Relaxed structures: Cd3HgTe4

One point defect at a time was put into Cd3HgTe4: Hg-on-Cd antisite (site 2 of 3); Hg vacancy; Cd-on-Hg antisite. The perfect cell has 32 atoms. Its lattice was held, and the atoms relaxed.

Cd3HgTe4 (Pm), relaxed in PBEsol (VASP):
{"group": "Pm", "cell": {"a": 7.53, "b": 4.597, "c": 7.937, "beta": 90.01}, "sites": [["Cd", "1a", 0.5003, 0, 0.1669], ["Cd", "1b", 0.0009, 0.5, 0.333], ["Cd", "1b", 0.4994, 0.5, 0.6666], ["Hg", "1a", 0.0006, 0, 0.8333], ["Te", "1a", 0.3757, 0, 0.8332], ["Te", "1a", 0.8745, 0, 0.168], ["Te", "1b", 0.3748, 0.5, 0.3328], ["Te", "1b", 0.8739, 0.5, 0.6663]]}

A neutral Hg-on-Cd antisite (site 2 of 3) in Cd3HgTe4 (Pm), 32-atom cell, relaxed in PBEsol (VASP):
32
Lattice="-7.5289 0 7.9359 7.5304 0 7.9374 -7.5297 9.1939 -0.0007" pbc="T T T"
Hg 0.004 0.001 1.321
Te -4.701 4.598 1.323
Cd -3.774 2.298 2.645
Te -0.952 2.298 2.641
Cd -3.769 6.895 2.646
Te -4.705 2.298 5.295
Hg 0.002 2.298 5.291
Te 2.828 2.298 5.296
Cd -7.521 6.897 5.292
Te -4.706 6.896 5.295
Cd -3.765 0 6.613
Cd 3.768 0 6.613
Te -8.473 4.597 6.601
Cd -3.765 4.597 6.613
Te -0.947 4.601 6.609
Te -8.476 9.19 6.608
Te -4.699 0 9.262
Te 2.83 -0.001 9.261
Hg -7.524 4.596 9.257
Te -4.699 4.597 9.262
Hg 0.004 4.599 9.262
Hg -7.525 9.192 9.261
Cd -3.767 2.298 10.582
Te -0.946 2.298 10.585
Te -8.478 6.893 10.585
Cd -3.768 6.896 10.582
Te -0.948 6.898 10.586
Cd 0.01 2.298 13.229
Cd -7.52 6.894 13.229
Te -4.705 6.895 13.231
Te -0.943 0 14.538
Cd -3.761 4.597 14.549

A neutral Hg vacancy in Cd3HgTe4 (Pm), 32-atom cell, spin-polarized, relaxed in PBEsol (VASP):
31
Lattice="-7.5289 0 7.9359 7.5304 0 7.9374 -7.5297 9.1939 -0.0007" pbc="T T T"
Te -4.7 4.597 1.336
Te -0.862 2.075 2.506
Cd -3.801 7.011 2.567
Cd -3.656 2.306 2.652
Cd -0.017 2.288 5.194
Cd -7.547 6.906 5.193
Te -4.712 2.271 5.283
Te 2.827 2.282 5.271
Te -4.703 6.911 5.27
Te -0.955 0 6.605
Cd 3.864 0 6.593
Te -8.465 4.61 6.603
Cd -3.777 4.587 6.596
Te -0.935 4.584 6.604
Cd -3.791 0 6.746
Te -5.012 0 9.249
Hg 0.038 0 9.26
Te 2.85 0 9.253
Hg -7.555 4.511 9.33
Te -4.699 4.597 9.272
Hg -0.025 4.683 9.33
Te -0.861 7.119 10.442
Cd -3.8 2.183 10.503
Te -0.956 2.299 10.609
Te -8.486 6.895 10.609
Cd -3.655 6.887 10.589
Te -4.711 6.923 13.22
Cd -0.03 2.214 13.304
Cd -7.56 6.98 13.303
Cd -3.777 4.607 14.533
Te -0.869 0 14.819

A neutral Cd-on-Hg antisite in Cd3HgTe4 (Pm), 32-atom cell, relaxed in PBEsol (VASP):
32
Lattice="-7.5289 0 7.9359 7.5304 0 7.9374 -7.5297 9.1939 -0.0007" pbc="T T T"
Cd 0.005 0 1.319
Te -4.7 4.596 1.324
Cd -3.764 2.298 2.646
Te -0.946 2.292 2.646
Cd -3.769 6.896 2.645
Te -4.708 2.298 5.294
Cd 0.006 2.298 5.293
Te 2.822 2.298 5.296
Cd -7.523 6.896 5.292
Te -4.708 6.896 5.295
Cd -3.763 0 6.612
Te -0.946 0 6.605
Cd 3.769 0 6.613
Te -8.474 4.598 6.603
Cd -3.763 4.597 6.611
Te -0.945 4.596 6.604
Te -4.707 0 9.26
Hg 0.003 0 9.262
Te 2.828 0 9.262
Hg -7.524 4.597 9.258
Te -4.699 4.598 9.261
Hg 0.006 4.597 9.259
Cd -3.769 2.298 10.581
Te -0.949 2.3 10.586
Te -8.479 6.894 10.585
Cd -3.764 6.896 10.583
Te -0.945 6.902 10.582
Cd 0.007 2.298 13.23
Cd -7.523 6.896 13.23
Te -4.707 6.896 13.231
Te -0.942 0 14.546
Cd -3.762 4.597 14.548
